Relaxed structures: In6N3PAs2

In In6N3PAs2, a fraction x of the In atoms was replaced by Ga. Every composition used one cell of 12 atoms with 6 of these sites, and the atoms and the lattice relaxed.

In6N3PAs2 (P31m), relaxed in PBEsol (VASP):
{"group": "P31m", "cell": {"a": 6.666, "c": 6.509}, "sites": [["As", "2b", "1/3", "2/3", 0.6336], ["In", "1a", 0, 0, 0.0265], ["In", "2b", "1/3", "2/3", 0.0395], ["In", "3c", 0, 0.6745, 0.4521], ["N", "3c", 0, 0.6694, 0.12], ["P", "1a", 0, 0, 0.6311]]}

In5GaN3PAs2 (Cm), relaxed in PBEsol (VASP):
{"group": "Cm", "cell": {"a": 6.61, "b": 11.448, "c": 6.354, "beta": 90.21}, "sites": [["As", "4b", 0.0118, 0.3445, 0.6256], ["Ga", "2a", 0.1761, 0.5, 0.4451], ["In", "2a", 0.4971, 0.5, 0.0272], ["In", "4b", 0.0001, 0.3342, 0.0406], ["In", "4b", 0.1628, 0.1629, 0.4587], ["N", "2a", 0.1695, 0.5, 0.1407], ["N", "4b", 0.1647, 0.1653, 0.1174], ["P", "2a", 0.4784, 0.5, 0.6225]]}

In3Ga3N3PAs2 (P1), relaxed in PBEsol (VASP):
12
Lattice="6.3833 0.0045 -0.0081 -3.1878 5.5207 -0.0037 -0.0079 -0.0087 6.2651" pbc="T T T"
Ga 6.367 0.005 0.185
In 3.188 1.841 0.216
Ga 0 3.688 0.264
N 0.851 1.832 0.676
N -2.038 3.867 0.676
N 1.184 5.344 0.822
In 0.952 1.799 2.837
In -2.11 3.789 2.838
Ga 1.172 5.436 2.757
As 3.263 1.714 3.833
As 0.079 3.806 4.076
P 3.049 5.518 4.051

InGa5N3PAs2 (Cm), relaxed in PBEsol (VASP):
{"group": "Cm", "cell": {"a": 6.215, "b": 10.774, "c": 6.087, "beta": 90.19}, "sites": [["As", "4b", 0.4869, 0.1788, 0.3621], ["Ga", "2a", 0.0022, 0, 0.9724], ["Ga", "4b", 0.0005, 0.3331, 0.9598], ["Ga", "4b", 0.1618, 0.162, 0.5551], ["In", "2a", 0.1738, 0.5, 0.5415], ["N", "2a", 0.1703, 0.5, 0.8982], ["N", "4b", 0.1658, 0.1649, 0.8744], ["P", "2a", 0.0235, 0, 0.3652]]}

Ga6N3PAs2 (P31m), relaxed in PBEsol (VASP):
{"group": "P31m", "cell": {"a": 6.145, "c": 5.963}, "sites": [["As", "2b", "1/3", "2/3", 0.6308], ["Ga", "1a", 0, 0, 0.0283], ["Ga", "2b", "1/3", "2/3", 0.0412], ["Ga", "3c", 0, 0.6757, 0.4501], ["N", "3c", 0, 0.67, 0.1232], ["P", "1a", 0, 0, 0.6279]]}
